Relaxed structures: Ti2VC

One point defect at a time was put into Ti2VC: C vacancy; V-on-Ti antisite. The perfect cell has 32 atoms. Its lattice was held, and the atoms relaxed.

A neutral C vacancy in Ti2VC (P63/mmc), 32-atom cell, relaxed in r2SCAN (doubtful: the cells may differ in a second way, such as a distortion that only some of them made, so their differences needn't come from the stated change):
{"group": "P-3m1", "cell": {"a": 5.913, "c": 14.032}, "sites": [["C", "1b", 0, 0, 0.5], ["C", "3e", 0, 0.5, 0], ["C", "3f", 0, 0.5, 0.5], ["Ti", "2d", "1/3", "2/3", 0.5887], ["Ti", "2d", "1/3", "2/3", 0.9135], ["Ti", "6i", 0.1667, 0.3333, 0.4137], ["Ti", "6i", 0.1707, 0.3413, 0.09], ["V", "2d", "1/3", "2/3", 0.2479], ["V", "6i", 0.1535, 0.307, 0.751]]}

A neutral C vacancy in Ti2VC (P63/mmc), 32-atom cell, relaxed in PBEsol (doubtful: the cells may differ in a second way, such as a distortion that only some of them made, so their differences needn't come from the stated change):
{"group": "P-3m1", "cell": {"a": 5.865, "c": 13.869}, "sites": [["C", "1b", 0, 0, 0.5], ["C", "3e", 0, 0.5, 0], ["C", "3f", 0, 0.5, 0.5], ["Ti", "2d", "1/3", "2/3", 0.5892], ["Ti", "2d", "1/3", "2/3", 0.9124], ["Ti", "6i", 0.1667, 0.3333, 0.4128], ["Ti", "6i", 0.1705, 0.341, 0.0906], ["V", "2d", "1/3", "2/3", 0.2477], ["V", "6i", 0.1541, 0.3082, 0.7509]]}

A neutral C vacancy in Ti2VC (P63/mmc), 32-atom cell, relaxed in r2SCAN+rVV10 (doubtful: the cells may differ in a second way, such as a distortion that only some of them made, so their differences needn't come from the stated change):
{"group": "P-3m1", "cell": {"a": 5.901, "c": 13.991}, "sites": [["C", "1b", 0, 0, 0.5], ["C", "3e", 0, 0.5, 0], ["C", "3f", 0, 0.5, 0.5], ["Ti", "2d", "1/3", "2/3", 0.589], ["Ti", "2d", "1/3", "2/3", 0.9131], ["Ti", "6i", 0.1667, 0.3334, 0.4133], ["Ti", "6i", 0.1705, 0.3409, 0.0903], ["V", "2d", "1/3", "2/3", 0.248], ["V", "6i", 0.1542, 0.3085, 0.7509]]}

A neutral V-on-Ti antisite in Ti2VC (P63/mmc), 32-atom cell, relaxed in r2SCAN (doubtful: the cells may differ in a second way, such as a distortion that only some of them made, so their differences needn't come from the stated change):
{"group": "P3m1", "cell": {"a": 5.913, "c": 14.032}, "sites": [["C", "1b", "1/3", "2/3", 0.0007], ["C", "1b", "1/3", "2/3", 0.4996], ["C", "3d", 0.3281, 0.164, 0.0024], ["C", "3d", 0.3333, 0.1666, 0.4995], ["Ti", "1a", 0, 0, 0.4136], ["Ti", "1c", "2/3", "1/3", 0.5852], ["Ti", "1c", "2/3", "1/3", 0.9171], ["Ti", "3d", 0.0001, 0.5, 0.4126], ["Ti", "3d", 0.0011, 0.5006, 0.0886], ["Ti", "3d", 0.1666, 0.3332, 0.5867], ["Ti", "3d", 0.1672, 0.3343, 0.9132], ["V", "1a", 0, 0, 0.08], ["V", "1a", 0, 0, 0.7505], ["V", "1c", "2/3", "1/3", 0.252], ["V", "3d", 0.149, 0.298, 0.2464], ["V", "3d", 0.5156, 0.0313, 0.751]]}

A neutral V-on-Ti antisite in Ti2VC (P63/mmc), 32-atom cell, relaxed in PBEsol (doubtful: the cells may differ in a second way, such as a distortion that only some of them made, so their differences needn't come from the stated change):
{"group": "P3m1", "cell": {"a": 5.865, "c": 13.869}, "sites": [["C", "1b", "1/3", "2/3", 0.0007], ["C", "1b", "1/3", "2/3", 0.4996], ["C", "3d", 0.3285, 0.1643, 0.0022], ["C", "3d", 0.3334, 0.1667, 0.4995], ["Ti", "1a", 0, 0, 0.4128], ["Ti", "1c", "2/3", "1/3", 0.5863], ["Ti", "1c", "2/3", "1/3", 0.9161], ["Ti", "3d", 0.0004, 0.5002, 0.4119], ["Ti", "3d", 0.0014, 0.5007, 0.0893], ["Ti", "3d", 0.1667, 0.3334, 0.5875], ["Ti", "3d", 0.1671, 0.3342, 0.9124], ["V", "1a", 0, 0, 0.0809], ["V", "1a", 0, 0, 0.7505], ["V", "1c", "2/3", "1/3", 0.2522], ["V", "3d", 0.1509, 0.3019, 0.2465], ["V", "3d", 0.5125, 0.025, 0.751]]}

A neutral V-on-Ti antisite in Ti2VC (P63/mmc), 32-atom cell, relaxed in r2SCAN+rVV10 (doubtful: the cells may differ in a second way, such as a distortion that only some of them made, so their differences needn't come from the stated change):
{"group": "P3m1", "cell": {"a": 5.901, "c": 13.991}, "sites": [["C", "1b", "1/3", "2/3", 0.0007], ["C", "1b", "1/3", "2/3", 0.4996], ["C", "3d", 0.3281, 0.1641, 0.0024], ["C", "3d", 0.3333, 0.1667, 0.4995], ["Ti", "1a", 0, 0, 0.4132], ["Ti", "1c", "2/3", "1/3", 0.5855], ["Ti", "1c", "2/3", "1/3", 0.9168], ["Ti", "3d", 0.0003, 0.5001, 0.4122], ["Ti", "3d", 0.0012, 0.5006, 0.089], ["Ti", "3d", 0.1666, 0.3333, 0.587], ["Ti", "3d", 0.1672, 0.3343, 0.9129], ["V", "1a", 0, 0, 0.0804], ["V", "1a", 0, 0, 0.7505], ["V", "1c", "2/3", "1/3", 0.2522], ["V", "3d", 0.1496, 0.2993, 0.2465], ["V", "3d", 0.5148, 0.0296, 0.751]]}
